Relaxed structures: RuAsTe

In RuAsTe, one As atom in 12 was replaced by Si or Sb. All runs used one cell of 36 atoms, in which the atoms and the lattice relaxed.

RuAsTe (P-1), relaxed in r2SCAN:
{"group": "P-1", "cell": {"a": 6.328, "b": 6.394, "c": 6.439, "alpha": 113.39, "beta": 90.01, "gamma": 90.0}, "sites": [["As", "2i", 0.1437, 0.1462, 0.8308], ["As", "2i", 0.3563, 0.1463, 0.3309], ["Ru", "2i", 0.0089, 0.215, 0.2056], ["Ru", "2i", 0.491, 0.2149, 0.7056], ["Te", "2i", 0.1247, 0.6561, 0.3661], ["Te", "2i", 0.3754, 0.6562, 0.8661]]}

RuAsTe (P-1), relaxed in PBEsol:
{"group": "P-1", "cell": {"a": 6.283, "b": 6.341, "c": 6.401, "alpha": 113.71, "beta": 90.01, "gamma": 90.0}, "sites": [["As", "2i", 0.1454, 0.1468, 0.8299], ["As", "2i", 0.3546, 0.1469, 0.33], ["Ru", "2i", 0.0082, 0.2157, 0.2047], ["Ru", "2i", 0.4918, 0.2157, 0.7047], ["Te", "2i", 0.1259, 0.6559, 0.3677], ["Te", "2i", 0.3741, 0.6559, 0.8677]]}

RuAsTe (P-1), relaxed in r2SCAN+rVV10:
{"group": "P-1", "cell": {"a": 6.309, "b": 6.371, "c": 6.419, "alpha": 113.49, "beta": 90.01, "gamma": 90.0}, "sites": [["As", "2i", 0.1437, 0.1467, 0.8304], ["As", "2i", 0.3562, 0.1468, 0.3305], ["Ru", "2i", 0.0088, 0.2152, 0.2055], ["Ru", "2i", 0.4912, 0.2152, 0.7055], ["Te", "2i", 0.1249, 0.6562, 0.3661], ["Te", "2i", 0.3751, 0.6562, 0.8662]]}

RuAsTe (started in P-1), relaxed in HSE06:
{"group": "P2_1/c", "cell": {"a": 6.336, "b": 6.293, "c": 6.387, "beta": 113.47}, "sites": [["As", "4e", 0.1472, 0.6431, 0.8296], ["Ru", "4e", 0.2155, 0.5083, 0.2052], ["Te", "4e", 0.343, 0.1238, 0.1333]]}

Si substituting for As in RuAsTe (P-1), 1 in 12, relaxed in r2SCAN:
36
Lattice="6.3913 6.3222 -0.0125 2.5626 -6.3258 -5.9093 -3.8346 6.3244 -5.894" pbc="T T T"
Te 0.548 2.409 -10.992
Ru -0.427 -0.064 -10.595
Ru 2.999 3.103 -10.076
As 5.214 4.066 -9.859
Te 1.966 5.526 -9.656
Te -0.694 0.797 -8.068
Te 5.695 0.779 -8.07
As 2.478 2.252 -7.866
As 2.479 8.58 -7.872
Ru -1.706 3.222 -7.638
Ru 4.698 3.214 -7.649
Ru 1.717 0.05 -7.119
Ru 1.718 6.376 -7.121
As 3.928 -0.932 -6.897
As -2.459 5.411 -6.895
As 3.939 5.417 -6.912
Te 0.725 -2.377 -6.685
Te 0.702 3.951 -6.718
Te 4.421 2.377 -5.114
Te 4.415 8.694 -5.112
As 1.187 0.901 -4.905
As 7.584 0.914 -4.916
As 1.187 7.234 -4.912
Ru 3.388 -0.079 -4.704
Ru 3.405 6.264 -4.697
Ru 0.433 3.107 -4.171
Ru 6.822 3.113 -4.177
As 2.65 4.068 -3.955
Si 2.624 -2.225 -3.926
Te 5.816 5.532 -3.754
Te -0.576 5.537 -3.748
Te 3.134 0.776 -2.17
As -0.082 2.25 -1.958
Ru 2.135 3.21 -1.75
Ru 5.545 6.38 -1.223
Te 4.54 3.942 -0.802

Si substituting for As in RuAsTe (P-1), 1 in 12, relaxed in PBEsol:
36
Lattice="6.3378 6.2782 -0.0341 2.5607 -6.2813 -5.8661 -3.7833 6.2814 -5.8316" pbc="T T T"
Te 0.581 2.389 -10.907
Ru -0.381 -0.057 -10.507
Ru 3 3.087 -9.994
As 5.208 4.051 -9.798
Te 1.975 5.481 -9.572
Te -0.656 0.8 -8.006
Te 5.678 0.781 -8.028
As 2.478 2.225 -7.801
As 2.479 8.508 -7.807
Ru -1.659 3.194 -7.57
Ru 4.69 3.188 -7.605
Ru 1.72 0.048 -7.06
Ru 1.721 6.329 -7.062
As 3.923 -0.937 -6.854
As 3.934 5.367 -6.871
As -2.411 5.362 -6.834
Te 0.712 3.932 -6.654
Te 0.735 -2.353 -6.62
Te 4.406 2.351 -5.094
Te 4.4 8.626 -5.093
As 1.189 0.908 -4.862
As 7.533 0.92 -4.894
As 1.186 7.196 -4.87
Ru 3.385 -0.069 -4.678
Ru 3.398 6.225 -4.673
Ru 6.772 3.095 -4.159
Ru 0.437 3.09 -4.132
Si 2.616 -2.194 -3.908
As 2.646 4.052 -3.937
Te -0.564 5.492 -3.706
Te 5.775 5.486 -3.734
Te 3.121 0.778 -2.169
As -0.081 2.223 -1.936
Ru 2.129 3.184 -1.747
Ru 5.497 6.332 -1.227
Te 4.499 3.923 -0.802

Si substituting for As in RuAsTe (P-1), 1 in 12, relaxed in HSE06:
36
Lattice="6.3238 6.287 -0.0045 2.5358 -6.2982 -5.8673 -3.797 6.2848 -5.8404" pbc="T T T"
Te 0.539 2.393 -10.906
Ru -0.421 -0.068 -10.514
Ru 2.956 3.076 -9.988
As 5.167 4.034 -9.784
Te 1.944 5.488 -9.565
Te -0.69 0.784 -8.011
Te 5.633 0.761 -8.014
As 2.441 2.232 -7.791
As 2.443 8.528 -7.786
Ru -1.678 3.198 -7.571
Ru 4.658 3.185 -7.588
Ru 1.69 0.037 -7.058
Ru 1.691 6.329 -7.053
As 3.895 -0.931 -6.853
As 3.905 5.382 -6.86
As -2.426 5.38 -6.842
Te 0.698 3.914 -6.652
Te 0.719 -2.38 -6.631
Te 4.376 2.368 -5.071
Te 4.362 8.645 -5.06
As 1.16 0.888 -4.857
As 7.494 0.897 -4.867
As 1.163 7.186 -4.858
Ru 3.355 -0.07 -4.676
Ru 3.375 6.227 -4.659
Ru 0.416 3.085 -4.132
Ru 6.737 3.087 -4.137
Si 2.609 -2.219 -3.896
As 2.631 4.039 -3.923
Te -0.57 5.506 -3.702
Te 5.755 5.497 -3.705
Te 3.099 0.77 -2.16
As -0.092 2.236 -1.928
Ru 2.118 3.189 -1.735
Ru 5.481 6.338 -1.202
Te 4.496 3.912 -0.785

Sb substituting for As in RuAsTe (P-1), 1 in 12, relaxed in r2SCAN:
36
Lattice="6.43 6.3626 -0.0192 2.5563 -6.338 -5.9262 -3.8393 6.3524 -5.9339" pbc="T T T"
Te 0.657 2.327 -11.123
Ru -0.433 -0.055 -10.638
Ru 3.018 3.134 -10.13
As 5.229 4.111 -9.907
Te 2.009 5.587 -9.707
Te -0.714 0.792 -8.089
Te 5.718 0.82 -8.114
As 2.481 2.282 -7.911
As 2.479 8.621 -7.901
Ru 4.698 3.26 -7.693
Ru -1.733 3.207 -7.603
Ru 1.718 0.08 -7.16
Ru 1.717 6.418 -7.16
As 3.948 -0.879 -6.952
As -2.478 5.429 -6.924
As 3.939 5.456 -6.943
Te 0.691 -2.368 -6.725
Te 0.705 3.974 -6.721
Te 4.42 2.434 -5.169
Te 4.447 8.742 -5.12
As 1.204 0.934 -4.941
As 7.612 0.932 -4.94
As 1.215 7.268 -4.939
Ru 3.453 0.034 -4.755
Ru 3.426 6.308 -4.721
Ru 0.437 3.125 -4.181
Ru 6.787 3.111 -4.196
Sb 2.696 -2.255 -3.984
As 2.655 4.109 -3.981
Te -0.569 5.56 -3.762
Te 5.841 5.574 -3.775
Te 3.153 0.806 -2.192
As -0.077 2.267 -1.963
Ru 2.149 3.241 -1.766
Ru 5.58 6.422 -1.234
Te 4.564 3.98 -0.807

Sb substituting for As in RuAsTe (P-1), 1 in 12, relaxed in PBEsol:
36
Lattice="6.3759 6.3178 -0.0401 2.553 -6.2921 -5.8845 -3.7865 6.3067 -5.8717" pbc="T T T"
Te 0.697 2.299 -11.044
Ru -0.388 -0.051 -10.553
Ru 3.018 3.117 -10.049
As 5.223 4.094 -9.846
Te 2.02 5.542 -9.623
Te 5.701 0.823 -8.073
Te -0.676 0.792 -8.03
As 2.48 2.254 -7.848
As 2.478 8.547 -7.838
Ru 4.69 3.233 -7.649
Ru -1.688 3.178 -7.539
Ru 1.719 0.075 -7.101
Ru 1.719 6.367 -7.1
As 3.942 -0.884 -6.912
As -2.428 5.379 -6.865
As 3.934 5.407 -6.902
Te 0.699 -2.343 -6.661
Te 0.716 3.953 -6.657
Te 4.404 2.413 -5.149
Te 4.432 8.672 -5.1
As 1.204 0.937 -4.898
As 7.559 0.94 -4.918
As 1.215 7.228 -4.896
Ru 3.448 0.041 -4.732
Ru 3.419 6.268 -4.697
Ru 6.739 3.095 -4.176
Ru 0.44 3.106 -4.141
Sb 2.697 -2.234 -3.965
As 2.65 4.093 -3.96
Te 5.8 5.529 -3.752
Te -0.557 5.512 -3.719
Te 3.138 0.807 -2.195
As -0.076 2.241 -1.941
Ru 2.142 3.214 -1.763
Ru 5.531 6.374 -1.237
Te 4.522 3.96 -0.806

Sb substituting for As in RuAsTe (P-1), 1 in 12, relaxed in r2SCAN+rVV10:
36
Lattice="6.4053 6.3431 -0.0258 2.5528 -6.3187 -5.9053 -3.8184 6.333 -5.9062" pbc="T T T"
Te 0.667 2.317 -11.081
Ru -0.418 -0.054 -10.596
Ru 3.015 3.126 -10.092
As 5.224 4.099 -9.875
Te 2.012 5.569 -9.67
Te -0.703 0.79 -8.057
Te 5.704 0.819 -8.088
As 2.475 2.274 -7.88
As 2.474 8.593 -7.87
Ru 4.69 3.248 -7.668
Ru -1.716 3.195 -7.572
Ru 1.717 0.078 -7.133
Ru 1.716 6.397 -7.133
As 3.944 -0.877 -6.93
As -2.457 5.412 -6.896
As 3.936 5.439 -6.922
Te 0.696 -2.36 -6.698
Te 0.71 3.963 -6.695
Te 4.408 2.426 -5.154
Te 4.435 8.714 -5.104
As 1.2 0.931 -4.92
As 7.584 0.93 -4.926
As 1.211 7.247 -4.918
Ru 3.447 0.035 -4.74
Ru 3.42 6.29 -4.706
Ru 0.438 3.116 -4.164
Ru 6.764 3.103 -4.186
Sb 2.695 -2.249 -3.973
As 2.653 4.098 -3.97
Te 5.823 5.556 -3.765
Te -0.563 5.541 -3.746
Te 3.143 0.805 -2.188
As -0.079 2.26 -1.953
Ru 2.144 3.23 -1.761
Ru 5.558 6.402 -1.235
Te 4.548 3.969 -0.808

Sb substituting for As in RuAsTe (P-1), 1 in 12, relaxed in HSE06:
36
Lattice="6.37 6.3251 -0.0265 2.54 -6.3013 -5.877 -3.7974 6.3158 -5.8773" pbc="T T T"
Te 0.663 2.316 -11.033
Ru -0.41 -0.05 -10.547
Ru 2.996 3.119 -10.042
As 5.201 4.083 -9.834
Te 2.005 5.56 -9.619
Te 5.67 0.81 -8.053
Te -0.701 0.782 -8.022
As 2.458 2.272 -7.836
As 2.455 8.574 -7.826
Ru 4.669 3.236 -7.633
Ru -1.703 3.185 -7.539
Ru 1.705 0.074 -7.096
Ru 1.704 6.376 -7.096
As 3.929 -0.871 -6.901
As -2.437 5.403 -6.869
As 3.921 5.428 -6.894
Te 0.695 -2.36 -6.663
Te 0.709 3.945 -6.66
Te 4.381 2.426 -5.132
Te 4.407 8.696 -5.084
As 1.188 0.922 -4.89
As 7.538 0.924 -4.899
As 1.198 7.222 -4.889
Ru 3.431 0.036 -4.718
Ru 3.404 6.276 -4.686
Ru 6.726 3.098 -4.165
Ru 0.432 3.11 -4.143
Sb 2.685 -2.244 -3.959
As 2.643 4.082 -3.957
Te -0.556 5.532 -3.724
Te 5.795 5.547 -3.744
Te 3.123 0.795 -2.181
As -0.084 2.258 -1.939
Ru 2.136 3.218 -1.755
Ru 5.524 6.381 -1.227
Te 4.526 3.951 -0.801
